Sc2HfZr5N8 (I4/mmm)

Sc2HfZr5N8 was modelled from ScZr3N4 (Pm-3m) by replacing 16.7% of the Zr by Hf in an ordered pattern.

Method
We optimised the atoms and lattice with plane-wave r2SCAN in VASP, keeping the symmetry. For comparison we relaxed it with PBEsol (Quantum ESPRESSO), the machine-learned potential PET-OMat-S and N12 (VASP).

Computing times, on virtual CPUs of a shared Intel Xeon server
Method | k-points | One run
r2SCAN (VASP) | 6×6×6 | not given
PBEsol (Quantum ESPRESSO) | 6×6×6 | 2.5 min on 8 CPUs
N12 (VASP) | 6×6×6 | not given
PET-OMat-S | n/a | under 1 s on 1 CPU
One run is the wall time to compute the 16-atom cell from scratch, at fixed geometry with those k-points, plus any analysis of its bands, orbitals and charges, which differs between methods.

N12 is a nonseparable gradient functional of the Minnesota family, fitted to molecules and solids. The density of states is a broadened average over interpolated bands, and can be 20% or more from the value at the Fermi level itself.

Structure
{"space_group": "I4/mmm (No. 139)", "abc_angstrom": [6.445, 6.445, 9.116], "angles": [90, 90, 90], "sites": [["N", "4e", 0, 0, 0.2548], ["N", "4d", 0, 0.5, 0.25], ["N", "8h", 0.2539, 0.2539, 0], ["Sc", "4c", 0, 0.5, 0], ["Hf", "2b", 0, 0, 0.5], ["Zr", "2a", 0, 0, 0], ["Zr", "8f", 0.25, 0.25, 0.25]]}

Properties
Property | Method and value
Formation energy (eV/atom) | r2SCAN gives −2.077, PBEsol gives −2.036, PET-OMat-S gives −1.889, N12 gives −1.733
Volume per atom (Å³) | r2SCAN gives 11.83, PBEsol gives 11.56, PET-OMat-S gives 11.91, N12 gives 11.44
Bulk modulus (GPa) | PET-OMat-S gives 229
Density of states within 0.4 eV of E_F (states/eV per atom) | r2SCAN gives 0.29, PBEsol gives 0.30, N12 gives 0.30

It has no band gap in r2SCAN.

Stability
At 0 K, PET-OMat-S finds no imaginary vibration at the zone centre.